Relaxed structures: MnFe2Pt3Ni6

Shear strain was applied to MnFe2Pt3Ni6 between [001] and [100]. The strain is the decrease of the right angle between them, in hundredths of a radian. Indices refer to the conventional cell of the ordered crystal (Pmm2). On the tetragonal axes of the simpler crystal in which Ni and Pt aren't told apart, [001] is of the type <001> and [100] is of the type <100>. Only the atoms relaxed in the strained cells.

MnFe2Pt3Ni6 (Pmm2), +1.5% shear strain between [001] and [100], spin-polarized, relaxed in PBEsol:
{"group": "Pm", "cell": {"a": 3.634, "b": 3.637, "c": 10.924, "beta": 90.86}, "sites": [["Fe", "1a", 0, 0, 0.3332], ["Fe", "1a", 0.0019, 0, 0.0001], ["Mn", "1a", 0.9985, 0, 0.6667], ["Ni", "1a", 0.4997, 0, 0.1664], ["Ni", "1a", 0.5009, 0, 0.4962], ["Ni", "1b", 0.4974, 0.5, 0.001], ["Ni", "1b", 0.5002, 0.5, 0.3321], ["Ni", "1b", 0.5021, 0.5, 0.6668], ["Ni", "1b", 0.9991, 0.5, 0.8375], ["Pt", "1a", 0.4996, 0, 0.8356], ["Pt", "1b", 0.0014, 0.5, 0.4977], ["Pt", "1b", 0.9993, 0.5, 0.1666]]}

MnFe2Pt3Ni6 (Pmm2), +3% shear strain between [001] and [100], spin-polarized, relaxed in PBEsol:
{"group": "Pm", "cell": {"a": 3.634, "b": 3.637, "c": 10.925, "beta": 91.72}, "sites": [["Fe", "1a", 0, 0, 0.3331], ["Fe", "1a", 0.0038, 0, 0.0001], ["Mn", "1a", 0.997, 0, 0.6667], ["Ni", "1a", 0.4993, 0, 0.1665], ["Ni", "1a", 0.5017, 0, 0.4961], ["Ni", "1b", 0.4949, 0.5, 0.001], ["Ni", "1b", 0.5004, 0.5, 0.3321], ["Ni", "1b", 0.5041, 0.5, 0.6668], ["Ni", "1b", 0.9982, 0.5, 0.8375], ["Pt", "1a", 0.4992, 0, 0.8356], ["Pt", "1b", 0.0028, 0.5, 0.4977], ["Pt", "1b", 0.9985, 0.5, 0.1666]]}

MnFe2Pt3Ni6 (Pmm2), +4.5% shear strain between [001] and [100], spin-polarized, relaxed in PBEsol:
{"group": "Pm", "cell": {"a": 3.634, "b": 3.637, "c": 10.927, "beta": 92.58}, "sites": [["Fe", "1a", 0, 0, 0.3331], ["Fe", "1a", 0.0058, 0, 0.0001], ["Mn", "1a", 0.9955, 0, 0.6667], ["Ni", "1a", 0.4989, 0, 0.1667], ["Ni", "1a", 0.5026, 0, 0.496], ["Ni", "1b", 0.4923, 0.5, 0.0011], ["Ni", "1b", 0.5006, 0.5, 0.3321], ["Ni", "1b", 0.5062, 0.5, 0.6668], ["Ni", "1b", 0.9974, 0.5, 0.8375], ["Pt", "1a", 0.4987, 0, 0.8356], ["Pt", "1b", 0.0041, 0.5, 0.4978], ["Pt", "1b", 0.9978, 0.5, 0.1665]]}
